Relaxed structures: PtNiGe2

Films of PtNiGe2 with (100) faces were cut to different thicknesses. Each has the bulk's composition, and bare surfaces. Indices refer to the conventional cell of the ordered crystal (Pmn21). The in-plane lattice was held at the bulk's, and all atoms relaxed.

PtNiGe2 (Pmn21), relaxed in PBEsol (VASP):
{"group": "Pmn2_1", "cell": {"a": 3.615, "b": 5.498, "c": 5.941}, "sites": [["Ge", "2a", 0, 0.4403, 0.0905], ["Ge", "2a", 0, 0.9274, 0.4071], ["Ni", "2a", 0, 0.2516, 0.6902], ["Pt", "2a", 0, 0.7586, 0.8122]]}

The (100) surface of PtNiGe2 (Pmn21), 5.4 Å film, relaxed in PBEsol (VASP):
12
Lattice="5.498 0 0 0 5.9408 0 0 0 16.6155" pbc="T T F"
Ge 2.316 2.609 6.492
Ge 5.136 0.463 6.551
Pt 4.219 4.095 6.584
Ni 1.416 4.778 6.846
Pt 1.36 1.135 8.308
Ni 4.074 1.773 8.308
Ge 0.304 3.394 8.308
Ge 3.156 5.451 8.308
Ni 1.416 4.778 9.77
Pt 4.219 4.095 10.031
Ge 5.136 0.463 10.064
Ge 2.316 2.609 10.124
